Relaxed structures: Pb2CdS2Se

In Pb2CdS2Se, one Se atom in 5 was replaced by P or Te. All runs used one cell of 30 atoms, in which the atoms and the lattice relaxed.

Pb2CdS2Se (P1), relaxed in r2SCAN:
30
Lattice="1.0448 -8.5126 -4.2738 -2.0909 -4.2562 8.5472 -7.8892 6.3839 -4.0379" pbc="T T T"
Pb -4.373 -4.256 -5.337
Pb 1.009 -8.513 -4.203
Se -4.757 -6.385 -2.997
Cd -2.041 -6.385 -2.959
Se -4.757 -2.128 -2.997
Cd -2.041 -2.128 -2.959
Se -4.757 2.128 -2.997
S 0.25 -6.385 -1.765
Pb -5.418 -4.256 -1.064
Pb -5.418 0 -1.063
S -2.787 -8.513 -0.192
S -2.787 -4.256 -0.192
S -2.787 0 -0.192
Pb -0.036 -8.513 0.07
Pb -0.036 -4.256 0.07
Se -5.802 -6.385 1.276
Cd -3.087 -6.385 1.315
Se -5.802 -2.128 1.276
Cd -3.087 -2.128 1.315
S -0.795 -10.641 2.509
S -0.795 -6.385 2.509
S -0.795 -2.128 2.509
Pb -6.464 -4.256 3.21
Pb -6.464 0 3.21
S -3.833 -8.513 4.081
S -3.832 -4.256 4.081
Pb -1.082 -8.513 4.344
Pb -1.081 -4.256 4.344
Cd -4.132 -2.128 5.589
S -1.84 -6.385 6.783

Pb2CdS2Se (P1), relaxed in PBEsol:
30
Lattice="1.014 -8.422 -4.1639 -2.0295 -4.211 8.3275 -7.7964 6.3159 -3.9681" pbc="T T T"
Pb -6.799 -2.106 -8.002
Pb -4.4 -4.211 -5.17
Pb -7.814 -2.106 -3.838
Pb -7.814 2.105 -3.838
Se -4.73 -6.317 -2.957
Se -4.729 -2.106 -2.956
Se -4.729 2.105 -2.956
Cd -2.015 -6.317 -2.907
Cd -2.015 -2.106 -2.907
S 0.299 -6.317 -1.759
Pb -5.414 -4.211 -1.006
Pb -5.414 0 -1.006
S -2.745 -8.422 -0.243
S -2.744 -4.211 -0.243
S -2.744 0 -0.243
Pb -8.829 -2.106 0.326
Pb -8.828 2.105 0.326
Se -5.744 -6.317 1.207
Se -5.744 -2.106 1.207
Cd -3.03 -6.317 1.257
Cd -3.029 -2.106 1.257
S -0.716 -10.528 2.404
S -0.716 -6.317 2.404
S -0.715 -2.106 2.405
Pb -6.429 -4.211 3.157
Pb -6.429 0 3.157
S -3.759 -8.422 3.921
S -3.759 -4.211 3.921
Cd -4.044 -2.106 5.421
S -1.73 -6.317 6.568

Pb2CdS2Se (P1), relaxed in revPBE0+SOC (doubtful: it relaxed to a cell whose proportions differ from the given one's by over 8%):
30
Lattice="1.1399 -8.4228 -4.743 -2.2785 -4.211 9.4855 -7.9822 6.3173 -4.3301" pbc="T T T"
Pb -4.169 -4.212 -5.982
S -1.717 -4.211 -4.769
Cd -2.038 -6.317 -3.268
Cd -2.038 -2.106 -3.268
Se -4.703 -6.317 -3.057
Se -4.704 -2.106 -3.057
Se -4.704 2.106 -3.057
S 0.091 -6.317 -1.874
Pb -5.309 -4.212 -1.239
Pb -5.309 -0.001 -1.239
Pb -0.121 -8.422 -0.131
Pb -0.121 -4.211 -0.131
Pb -0.121 0 -0.131
S -2.856 -8.422 -0.026
S -2.856 -4.211 -0.026
S -2.857 0 -0.026
Cd -3.177 -6.317 1.475
Cd -3.177 -2.105 1.475
Se -5.843 -6.317 1.686
Se -5.843 -2.105 1.686
S -1.048 -10.528 2.869
S -1.049 -6.316 2.869
S -1.049 -2.105 2.869
Pb -6.448 -4.212 3.503
Pb -6.448 0 3.504
Pb -1.26 -8.422 4.612
Pb -1.26 -4.211 4.612
S -3.996 -4.211 4.717
Cd -4.317 -2.105 6.218
S -2.188 -6.316 7.612

P substituting for Se in Pb2CdS2Se (P1), 1 in 5, relaxed in r2SCAN:
30
Lattice="1.024 -8.4347 -4.2387 -2.0276 -4.1786 8.4037 -7.8983 6.308 -4.0099" pbc="T T T"
Pb -6.814 -2.129 -8.121
Pb -4.341 -4.152 -5.392
Pb -7.911 2.063 -3.915
Se -4.779 -6.276 -3.05
Se -4.821 -2.127 -2.996
Se -4.788 2.111 -3.005
Cd -2.049 -6.347 -2.932
Cd -2.082 -2.154 -2.773
S 0.292 -6.324 -1.807
Pb -5.43 -4.259 -0.998
Pb -5.432 0.001 -1.047
S -2.763 -8.428 -0.28
S -2.75 -4.151 -0.295
S -2.783 0.017 -0.289
Pb -0.026 -8.428 0.083
P -5.835 -6.281 1.123
Se -5.789 -2.099 1.223
Cd -3.2 -6.304 1.288
Cd -3.056 -2.063 1.288
S -0.704 -10.497 2.405
S -0.824 -6.292 2.372
S -0.724 -2.087 2.42
Pb -6.393 -4.307 3.055
Pb -6.462 0.088 3.199
S -3.78 -8.381 3.986
S -3.794 -4.237 4.022
Pb -1.042 -8.39 4.273
Pb -1.047 -4.216 4.274
Cd -4.076 -2.112 5.506
S -1.701 -6.285 6.643

P substituting for Se in Pb2CdS2Se (P1), 1 in 5, relaxed in PBEsol:
30
Lattice="0.9872 -8.3454 -4.1179 -1.9601 -4.149 8.192 -7.8165 6.249 -3.9598" pbc="T T T"
Pb -6.759 -2.095 -7.9
Pb -4.357 -4.107 -5.233
Pb -7.83 -2.086 -3.812
Pb -7.82 2.063 -3.799
Se -4.754 -6.21 -3.014
Se -4.829 -2.114 -2.979
Se -4.766 2.077 -2.998
Cd -2.026 -6.291 -2.876
Cd -2.088 -2.173 -2.62
S 0.336 -6.256 -1.801
Pb -5.42 -4.205 -0.959
Pb -5.42 0.003 -1.026
S -2.718 -8.377 -0.362
S -2.737 0.008 -0.362
S -2.713 -4.039 -0.349
Pb -8.814 -2.064 0.278
Pb -8.823 2.069 0.275
P -5.762 -6.228 1.064
Cd -3.15 -6.242 1.221
Se -5.745 -2.069 1.159
Cd -3.02 -1.991 1.294
S -0.633 -10.402 2.306
S -0.771 -6.236 2.256
S -0.639 -2.076 2.317
Pb -6.333 -4.265 3.007
Pb -6.409 0.097 3.118
S -3.712 -8.304 3.862
S -3.729 -4.254 3.918
Cd -3.994 -2.112 5.342
S -1.564 -6.233 6.431

P substituting for Se in Pb2CdS2Se (P1), 1 in 5, relaxed in HSE06:
30
Lattice="1.0231 -8.445 -4.2094 -2.0433 -4.2191 8.4118 -7.888 6.3325 -4.0148" pbc="T T T"
Pb -6.814 -2.108 -8.105
Pb -4.341 -4.134 -5.357
Se -4.78 -6.32 -3.006
Se -4.8 -2.127 -2.995
Se -4.784 2.102 -3.007
Cd -2.041 -6.348 -2.939
Cd -2.057 -2.13 -2.826
S 0.275 -6.345 -1.768
Pb -5.428 -4.281 -0.969
Pb -5.412 -0.001 -1.039
S -2.787 0.007 -0.267
S -2.772 -8.457 -0.223
S -2.767 -4.187 -0.239
Pb -0.038 -8.442 0.105
Pb -0.03 -4.25 0.097
P -5.854 -6.327 1.143
Se -5.803 -2.105 1.228
Cd -3.197 -6.325 1.303
Cd -3.056 -2.074 1.274
S -0.829 -6.324 2.415
S -0.744 -2.103 2.444
S -0.731 -10.543 2.454
Pb -6.387 -4.322 3.074
Pb -6.45 0.078 3.232
S -3.797 -8.429 4.014
S -3.798 -4.254 4.028
Pb -1.057 -8.419 4.291
Pb -1.052 -4.228 4.277
Cd -4.081 -2.129 5.493
S -1.735 -6.334 6.674

Te substituting for Se in Pb2CdS2Se (P1), 1 in 5, relaxed in r2SCAN:
30
Lattice="1.0682 -8.5516 -4.333 -2.136 -4.2756 8.6658 -7.8942 6.4138 -4.0537" pbc="T T T"
Pb -4.384 -4.364 -5.287
S -1.744 -4.311 -4.44
Se -4.766 -6.45 -2.96
Cd -2.036 -6.439 -2.951
Se -4.744 -2.091 -3.034
Cd -2.023 -2.14 -3.017
Se -4.737 2.165 -2.945
S 0.26 -6.421 -1.756
Pb -5.416 -4.228 -1.105
Pb -5.433 -0.002 -1.063
S -2.769 -8.58 -0.225
S -2.766 -4.244 -0.223
S -2.846 0.001 -0.144
Pb -0.013 -8.576 0.031
Pb -0.022 -4.245 0.039
Pb -0.082 0.009 0.029
Cd -2.992 -6.411 1.214
Te -5.851 -6.417 1.327
Se -5.814 -2.175 1.286
Cd -3.1 -2.144 1.33
S -0.818 -2.156 2.543
S -0.815 -10.671 2.567
S -0.827 -6.418 2.564
Pb -6.48 -0.055 3.222
Pb -6.522 -4.18 3.358
S -3.876 -4.245 4.208
Pb -1.119 -8.555 4.387
Pb -1.129 -4.283 4.378
Cd -4.158 -2.106 5.684
S -1.88 -6.4 6.881

Te substituting for Se in Pb2CdS2Se (P1), 1 in 5, relaxed in PBEsol:
30
Lattice="1.0377 -8.4631 -4.2138 -2.0776 -4.2315 8.427 -7.7992 6.3465 -3.9725" pbc="T T T"
Pb -4.416 -4.305 -5.105
S -1.737 -4.279 -4.365
Pb 0.977 -8.455 -4.125
Pb -7.792 -2.137 -3.883
Pb -7.799 2.147 -3.87
Se -4.721 -2.065 -2.99
Cd -1.996 -2.129 -2.956
Se -4.751 -6.397 -2.912
Cd -2.018 -6.378 -2.88
Se -4.714 2.156 -2.896
S 0.31 -6.352 -1.745
Pb -5.417 -4.183 -1.053
Pb -5.431 0.001 -0.993
S -2.725 -8.499 -0.295
S -2.722 -4.183 -0.287
S -2.799 0.003 -0.187
Cd -2.917 -6.342 1.121
Se -5.762 -2.157 1.204
Te -5.755 -6.35 1.275
Cd -3.047 -2.118 1.279
S -0.745 -6.353 2.448
S -0.737 -2.134 2.438
S -0.734 -10.565 2.459
Pb -6.46 -0.07 3.172
Pb -6.49 -4.139 3.295
S -3.812 -4.201 4.055
Pb -1.074 -8.47 4.322
Pb -1.08 -4.242 4.316
Cd -4.073 -2.078 5.506
S -1.766 -6.333 6.658

Te substituting for Se in Pb2CdS2Se (P1), 1 in 5, relaxed in HSE06:
30
Lattice="1.082 -8.5492 -4.3991 -2.162 -4.2754 8.8003 -7.8821 6.4133 -4.09" pbc="T T T"
Pb -4.335 -4.367 -5.383
S -1.735 -4.301 -4.481
Cd -2.015 -2.135 -3.075
Se -4.741 -6.436 -2.96
Cd -2.019 -6.431 -3.02
Se -4.726 -2.098 -3.028
Se -4.719 2.155 -2.947
S 0.233 -6.417 -1.768
Pb -5.373 -4.235 -1.122
Pb -5.394 -0.007 -1.095
S -2.777 -8.573 -0.168
S -2.775 -4.252 -0.171
S -2.85 -0.001 -0.108
Pb -0.025 -8.572 -0.011
Pb -0.033 -4.244 -0.006
Pb -0.086 0.006 -0.013
Cd -2.999 -6.412 1.256
Cd -3.101 -2.146 1.34
Te -5.856 -6.415 1.389
Se -5.81 -2.169 1.364
S -0.852 -10.67 2.627
S -0.857 -6.415 2.631
S -0.857 -2.156 2.604
Pb -6.448 -0.041 3.267
Pb -6.498 -4.175 3.396
S -3.894 -4.247 4.305
Pb -1.139 -8.553 4.418
Pb -1.15 -4.28 4.408
Cd -4.172 -2.111 5.765
S -1.933 -6.401 7.002

Te substituting for Se in Pb2CdS2Se (P1), 1 in 5, relaxed in revPBE0+SOC (doubtful: it relaxed to a cell whose proportions differ from the given one's by over 8%):
30
Lattice="1.1686 -8.4436 -4.8318 -2.3295 -4.2203 9.6625 -8.0168 6.3349 -4.3719" pbc="T T T"
Pb -4.182 -4.337 -5.986
S -1.711 -4.233 -4.818
Cd -2.022 -6.345 -3.326
Cd -2.029 -2.107 -3.346
Se -4.688 -6.329 -3.055
Se -4.688 -2.104 -3.099
Se -4.689 2.092 -3.037
S 0.078 -6.339 -1.896
Pb -5.286 -4.205 -1.274
Pb -5.322 -0.03 -1.265
Pb -0.118 -8.456 -0.172
Pb -0.12 -4.207 -0.182
Pb -0.161 -0.004 -0.168
S -2.849 -8.457 -0.007
S -2.848 -4.206 -0.022
S -2.913 -0.005 -0.001
Cd -3.137 -6.328 1.456
Cd -3.2 -2.113 1.499
Te -5.978 -6.33 1.702
Se -5.859 -2.101 1.757
S -1.096 -2.118 2.927
S -1.085 -10.54 2.951
S -1.095 -6.326 2.954
Pb -6.452 0.005 3.564
Pb -6.512 -4.1 3.665
Pb -1.306 -8.44 4.685
Pb -1.317 -4.215 4.676
S -4.044 -4.199 4.847
Cd -4.357 -2.098 6.363
S -2.254 -6.326 7.746
